Relaxed structures: NbMn

Films of NbMn with (010) faces were cut to different thicknesses. Each has the bulk's composition, and bare surfaces. Indices refer to the conventional cell of the ordered crystal (Cmmm). On the cubic axes of the simpler crystal in which Mn and Nb aren't told apart, (010) is of the type {110}. The in-plane lattice was held at the bulk's, and all atoms relaxed.

NbMn (Cmmm), spin-polarized, relaxed in PBE (GPAW):
{"group": "Cmmm", "cell": {"a": 3.152, "b": 4.494, "c": 4.11}, "sites": [["Mn", "2a", 0, 0, 0], ["Nb", "2c", 0, 0.5, 0.5]]}

The (010) surface of NbMn (Cmmm), 4.5 Å film, spin-polarized, relaxed in PBE (GPAW):
4
Lattice="4.1095 0 0 0 3.1521 0 0 0 15.2591" pbc="T T F"
Nb 2.055 0 6.4
Mn 0 1.576 6.749
Mn 0 0 8.51
Nb 2.055 1.576 8.859

The (010) surface of NbMn (Cmmm), 6.8 Å film, spin-polarized, relaxed in PBE (GPAW):
6
Lattice="4.1095 0 0 0 3.1521 0 0 0 17.5182" pbc="T T F"
Nb 2.055 0 6.373
Mn 0 1.576 6.737
Mn 0 0 8.759
Nb 2.055 1.576 8.759
Mn 0 1.576 10.781
Nb 2.055 0 11.145

The (010) surface of NbMn (Cmmm), 9.0 Å film, spin-polarized, relaxed in PBE (GPAW):
8
Lattice="4.1095 0 0 0 3.1521 0 0 0 19.7773" pbc="T T F"
Nb 2.055 0 6.409
Mn 0 1.576 6.756
Mn 0 0 8.753
Nb 2.055 1.576 8.762
Nb 2.055 0 11.015
Mn 0 1.576 11.024
Mn 0 0 13.021
Nb 2.055 1.576 13.368

The (010) surface of NbMn (Cmmm), 11.3 Å film, spin-polarized, relaxed in PBE (GPAW):
10
Lattice="4.1095 0 0 0 3.1521 0 0 0 22.0365" pbc="T T F"
Nb 2.055 0 6.397
Mn 0 1.576 6.729
Mn 0 0 8.718
Nb 2.055 1.576 8.765
Nb 2.055 0 11.018
Mn 0 1.576 11.018
Mn 0 0 13.318
Nb 2.055 1.576 13.272
Mn 0 1.576 15.308
Nb 2.055 0 15.639
